Relaxed structures: KAuBr6

In KAuBr6, one K atom in 4 was replaced by Sr, Cs or Ba. All runs used one cell of 32 atoms, in which the atoms and the lattice relaxed.

KAuBr6 (P-1), relaxed in r2SCAN:
{"group": "P-1", "cell": {"a": 5.193, "b": 7.292, "c": 7.743, "alpha": 99.26, "beta": 91.92, "gamma": 107.73}, "sites": [["Au", "1f", 0.5, 0, 0.5], ["Br", "2i", 0.1995, 0.572, 0.1003], ["Br", "2i", 0.2858, 0.2306, 0.6507], ["Br", "2i", 0.4185, 0.8153, 0.7417], ["K", "1a", 0, 0, 0]]}

KAuBr6 (P-1), relaxed in PBEsol:
{"group": "P-1", "cell": {"a": 5.012, "b": 7.28, "c": 7.664, "alpha": 97.54, "beta": 91.96, "gamma": 107.33}, "sites": [["Au", "1f", 0.5, 0, 0.5], ["Br", "2i", 0.2037, 0.5791, 0.102], ["Br", "2i", 0.2927, 0.2332, 0.6536], ["Br", "2i", 0.4141, 0.8108, 0.7446], ["K", "1a", 0, 0, 0]]}

Sr substituting for K in KAuBr6 (P-1), 1 in 4, relaxed in r2SCAN:
{"group": "P-1", "cell": {"a": 9.699, "b": 10.346, "c": 11.495, "alpha": 79.69, "beta": 81.65, "gamma": 73.66}, "sites": [["Au", "2i", 0.2465, 0.6415, 0.2432], ["Au", "2i", 0.25, 0.1137, 0.2472], ["Br", "2i", 0.0551, 0.8541, 0.272], ["Br", "2i", 0.0598, 0.3233, 0.2838], ["Br", "2i", 0.1645, 0.3292, 0.7337], ["Br", "2i", 0.1653, 0.8229, 0.7381], ["Br", "2i", 0.2142, 0.1648, 0.0312], ["Br", "2i", 0.2185, 0.6966, 0.0271], ["Br", "2i", 0.2692, 0.5898, 0.4592], ["Br", "2i", 0.2818, 0.0605, 0.4609], ["Br", "2i", 0.3375, 0.9401, 0.7671], ["Br", "2i", 0.3389, 0.4419, 0.7645], ["Br", "2i", 0.4394, 0.43, 0.2097], ["Br", "2i", 0.4488, 0.9102, 0.2082], ["K", "1c", 0, 0.5, 0], ["K", "2i", 0.4781, 0.2601, 0.5066], ["Sr", "1a", 0, 0, 0]]}

Sr substituting for K in KAuBr6 (P-1), 1 in 4, relaxed in PBEsol:
{"group": "P-1", "cell": {"a": 9.665, "b": 10.07, "c": 11.302, "alpha": 79.82, "beta": 81.57, "gamma": 74.0}, "sites": [["Au", "2i", 0.2481, 0.6416, 0.2449], ["Au", "2i", 0.2497, 0.1111, 0.2482], ["Br", "2i", 0.0531, 0.8546, 0.2736], ["Br", "2i", 0.0559, 0.3217, 0.2848], ["Br", "2i", 0.1568, 0.3284, 0.7383], ["Br", "2i", 0.1597, 0.8247, 0.7443], ["Br", "2i", 0.217, 0.1642, 0.0294], ["Br", "2i", 0.2203, 0.6971, 0.0264], ["Br", "2i", 0.2689, 0.5896, 0.4636], ["Br", "2i", 0.2798, 0.0579, 0.465], ["Br", "2i", 0.3376, 0.4434, 0.7642], ["Br", "2i", 0.3393, 0.9442, 0.7679], ["Br", "2i", 0.445, 0.43, 0.2105], ["Br", "2i", 0.4525, 0.9074, 0.2085], ["K", "1c", 0, 0.5, 0], ["K", "2i", 0.4768, 0.2596, 0.5069], ["Sr", "1a", 0, 0, 0]]}

Cs substituting for K in KAuBr6 (P-1), 1 in 4, relaxed in r2SCAN:
{"group": "P-1", "cell": {"a": 9.788, "b": 10.554, "c": 11.574, "alpha": 80.14, "beta": 80.58, "gamma": 73.99}, "sites": [["Au", "2i", 0.2563, 0.1339, 0.2532], ["Au", "2i", 0.2563, 0.6115, 0.2575], ["Br", "2i", 0.0625, 0.3311, 0.2952], ["Br", "2i", 0.0655, 0.8111, 0.2989], ["Br", "2i", 0.1551, 0.8132, 0.7327], ["Br", "2i", 0.1615, 0.3165, 0.7374], ["Br", "2i", 0.232, 0.6607, 0.0455], ["Br", "2i", 0.2384, 0.1964, 0.0413], ["Br", "2i", 0.2773, 0.0728, 0.465], ["Br", "2i", 0.2841, 0.561, 0.4683], ["Br", "2i", 0.3263, 0.9262, 0.7615], ["Br", "2i", 0.3341, 0.4292, 0.764], ["Br", "2i", 0.4447, 0.9333, 0.2112], ["Br", "2i", 0.4481, 0.4125, 0.2192], ["Cs", "1a", 0, 0, 0], ["K", "1c", 0, 0.5, 0], ["K", "2i", 0.4952, 0.7546, 0.4947]]}

Cs substituting for K in KAuBr6 (P-1), 1 in 4, relaxed in PBEsol:
{"group": "P-1", "cell": {"a": 9.853, "b": 10.386, "c": 11.29, "alpha": 79.73, "beta": 80.25, "gamma": 73.69}, "sites": [["Au", "2i", 0.2523, 0.6088, 0.2573], ["Au", "2i", 0.2605, 0.1367, 0.2519], ["Br", "2i", 0.0526, 0.8021, 0.3014], ["Br", "2i", 0.06, 0.3292, 0.2963], ["Br", "2i", 0.1477, 0.8118, 0.7337], ["Br", "2i", 0.1652, 0.3204, 0.7387], ["Br", "2i", 0.2277, 0.6596, 0.0409], ["Br", "2i", 0.2364, 0.1968, 0.0359], ["Br", "2i", 0.2828, 0.0739, 0.4684], ["Br", "2i", 0.2832, 0.5599, 0.4722], ["Br", "2i", 0.323, 0.9239, 0.7606], ["Br", "2i", 0.3416, 0.4333, 0.7617], ["Br", "2i", 0.4515, 0.4143, 0.2171], ["Br", "2i", 0.4585, 0.9425, 0.2068], ["Cs", "1a", 0, 0, 0], ["K", "1c", 0, 0.5, 0], ["K", "2i", 0.494, 0.7536, 0.4921]]}

Cs substituting for K in KAuBr6 (P-1), 1 in 4, relaxed in HISS+SOC (doubtful: it relaxed to a cell whose proportions differ from the given one's by over 8%):
{"group": "P-1", "cell": {"a": 10.247, "b": 10.798, "c": 12.003, "alpha": 77.75, "beta": 84.07, "gamma": 72.63}, "sites": [["Au", "2i", 0.2551, 0.608, 0.2581], ["Au", "2i", 0.2605, 0.1338, 0.2509], ["Br", "2i", 0.0644, 0.7962, 0.2875], ["Br", "2i", 0.069, 0.322, 0.279], ["Br", "2i", 0.1515, 0.8228, 0.7415], ["Br", "2i", 0.1677, 0.3291, 0.7413], ["Br", "2i", 0.217, 0.6559, 0.0554], ["Br", "2i", 0.228, 0.1906, 0.0475], ["Br", "2i", 0.2921, 0.0766, 0.455], ["Br", "2i", 0.2963, 0.5619, 0.4598], ["Br", "2i", 0.3156, 0.9227, 0.7626], ["Br", "2i", 0.3332, 0.4275, 0.7618], ["Br", "2i", 0.4464, 0.4194, 0.2307], ["Br", "2i", 0.4499, 0.9438, 0.2223], ["Cs", "1a", 0, 0, 0], ["K", "1c", 0, 0.5, 0], ["K", "2i", 0.4947, 0.7546, 0.4936]]}

Cs substituting for K in KAuBr6 (P-1), 1 in 4, relaxed in HSE06 (doubtful: it relaxed to a cell whose proportions differ from the given one's by over 8%):
{"group": "P-1", "cell": {"a": 10.364, "b": 10.883, "c": 12.096, "alpha": 77.92, "beta": 84.39, "gamma": 72.82}, "sites": [["Au", "2i", 0.2545, 0.6088, 0.2581], ["Au", "2i", 0.2608, 0.1329, 0.2511], ["Br", "2i", 0.0604, 0.7922, 0.2875], ["Br", "2i", 0.0665, 0.3165, 0.2795], ["Br", "2i", 0.1496, 0.8229, 0.7412], ["Br", "2i", 0.1657, 0.3303, 0.7414], ["Br", "2i", 0.2169, 0.6553, 0.0555], ["Br", "2i", 0.2288, 0.1906, 0.0478], ["Br", "2i", 0.2922, 0.0751, 0.4549], ["Br", "2i", 0.2953, 0.564, 0.4596], ["Br", "2i", 0.3169, 0.9208, 0.761], ["Br", "2i", 0.3348, 0.4268, 0.7599], ["Br", "2i", 0.4486, 0.4246, 0.231], ["Br", "2i", 0.4529, 0.9474, 0.2222], ["Cs", "1a", 0, 0, 0], ["K", "1c", 0, 0.5, 0], ["K", "2i", 0.4977, 0.7536, 0.4925]]}

Ba substituting for K in KAuBr6 (P-1), 1 in 4, relaxed in r2SCAN:
{"group": "P-1", "cell": {"a": 9.666, "b": 10.418, "c": 11.563, "alpha": 79.32, "beta": 80.15, "gamma": 73.84}, "sites": [["Au", "2i", 0.2525, 0.6312, 0.2502], ["Au", "2i", 0.2563, 0.1163, 0.2491], ["Ba", "1a", 0, 0, 0], ["Br", "2i", 0.0618, 0.8417, 0.2821], ["Br", "2i", 0.0625, 0.3219, 0.2893], ["Br", "2i", 0.1515, 0.8233, 0.7467], ["Br", "2i", 0.1598, 0.328, 0.7374], ["Br", "2i", 0.2248, 0.6811, 0.0356], ["Br", "2i", 0.2262, 0.1749, 0.0345], ["Br", "2i", 0.2757, 0.584, 0.4643], ["Br", "2i", 0.2834, 0.0573, 0.4623], ["Br", "2i", 0.3228, 0.9411, 0.7774], ["Br", "2i", 0.333, 0.4431, 0.7652], ["Br", "2i", 0.4465, 0.4222, 0.2159], ["Br", "2i", 0.4538, 0.9142, 0.205], ["K", "1c", 0, 0.5, 0], ["K", "2i", 0.4745, 0.2572, 0.5142]]}

Ba substituting for K in KAuBr6 (P-1), 1 in 4, relaxed in PBEsol:
{"group": "P-1", "cell": {"a": 9.606, "b": 10.177, "c": 11.384, "alpha": 78.99, "beta": 79.62, "gamma": 74.08}, "sites": [["Au", "2i", 0.2536, 0.632, 0.2509], ["Au", "2i", 0.2574, 0.1142, 0.2488], ["Ba", "1a", 0, 0, 0], ["Br", "2i", 0.0594, 0.843, 0.2825], ["Br", "2i", 0.0604, 0.3207, 0.2891], ["Br", "2i", 0.1462, 0.825, 0.7512], ["Br", "2i", 0.153, 0.3275, 0.7406], ["Br", "2i", 0.2265, 0.682, 0.0341], ["Br", "2i", 0.2286, 0.1742, 0.0319], ["Br", "2i", 0.2752, 0.5852, 0.4676], ["Br", "2i", 0.2824, 0.0542, 0.4649], ["Br", "2i", 0.3231, 0.9448, 0.7788], ["Br", "2i", 0.3319, 0.4454, 0.7644], ["Br", "2i", 0.4517, 0.423, 0.2161], ["Br", "2i", 0.4598, 0.913, 0.2031], ["K", "1c", 0, 0.5, 0], ["K", "2i", 0.4705, 0.2572, 0.5164]]}

Ba substituting for K in KAuBr6 (P-1), 1 in 4, relaxed in HSE06:
{"group": "P-1", "cell": {"a": 10.164, "b": 10.602, "c": 11.979, "alpha": 77.21, "beta": 83.37, "gamma": 73.47}, "sites": [["Au", "2i", 0.2534, 0.6312, 0.248], ["Au", "2i", 0.2603, 0.111, 0.2435], ["Ba", "1a", 0, 0, 0], ["Br", "2i", 0.0626, 0.83, 0.271], ["Br", "2i", 0.0657, 0.3031, 0.2752], ["Br", "2i", 0.1467, 0.8368, 0.7547], ["Br", "2i", 0.1633, 0.3422, 0.7365], ["Br", "2i", 0.2138, 0.6807, 0.041], ["Br", "2i", 0.2178, 0.1672, 0.0361], ["Br", "2i", 0.2882, 0.5869, 0.4542], ["Br", "2i", 0.2996, 0.0545, 0.4494], ["Br", "2i", 0.3148, 0.9407, 0.7799], ["Br", "2i", 0.3339, 0.4432, 0.7594], ["Br", "2i", 0.4448, 0.4323, 0.2242], ["Br", "2i", 0.4572, 0.9222, 0.2088], ["K", "1c", 0, 0.5, 0], ["K", "2i", 0.4682, 0.2587, 0.5178]]}
